Relaxed structures: ZrPtSi2

Films of ZrPtSi2 with (100) faces were cut to different thicknesses. Each has the bulk's composition, and bare surfaces. Indices refer to the conventional cell of the ordered crystal (Pmn21). The in-plane lattice was held at the bulk's, and all atoms relaxed.

The (100) surface of ZrPtSi2 (Pmn21), 4.1 Å film, relaxed in PBE (Quantum ESPRESSO):
8
Lattice="5.8202 0 0 0 5.3461 0 0 0 15.0455" pbc="T T F"
Si 0.658 4.795 6.361
Pt 0.557 1.904 6.458
Si 4.408 3.334 6.456
Zr 3.509 0.66 6.817
Zr 2.311 3.333 8.229
Si 1.412 0.661 8.589
Pt 5.263 4.577 8.587
Si 5.162 2.122 8.684

The (100) surface of ZrPtSi2 (Pmn21), 6.1 Å film, relaxed in PBE (Quantum ESPRESSO):
12
Lattice="5.8202 0 0 0 5.3461 0 0 0 17.091" pbc="T T F"
Si 4.393 3.392 6.366
Si 0.823 4.688 6.401
Pt 0.62 1.926 6.597
Zr 3.445 0.713 6.758
Si 1.443 0.618 8.545
Si 4.94 2.106 8.545
Zr 2.352 3.367 8.545
Pt 5.182 4.547 8.545
Zr 3.445 0.713 10.333
Pt 0.62 1.926 10.494
Si 4.393 3.392 10.725
Si 0.823 4.688 10.69

The (100) surface of ZrPtSi2 (Pmn21), 8.2 Å film, relaxed in PBE (Quantum ESPRESSO):
16
Lattice="5.8202 0 0 0 5.3461 0 0 0 19.1364" pbc="T T F"
Si 4.397 3.407 6.408
Si 0.759 4.717 6.421
Pt 0.567 1.903 6.548
Zr 3.471 0.696 6.736
Si 1.51 0.701 8.52
Si 4.924 2 8.542
Zr 2.378 3.417 8.512
Pt 5.202 4.544 8.626
Pt 0.618 1.871 10.51
Zr 3.443 0.744 10.625
Si 4.31 3.374 10.616
Si 0.896 4.673 10.594
Zr 2.349 3.369 12.4
Pt 5.253 4.576 12.589
Si 1.423 0.734 12.728
Si 5.062 2.044 12.716
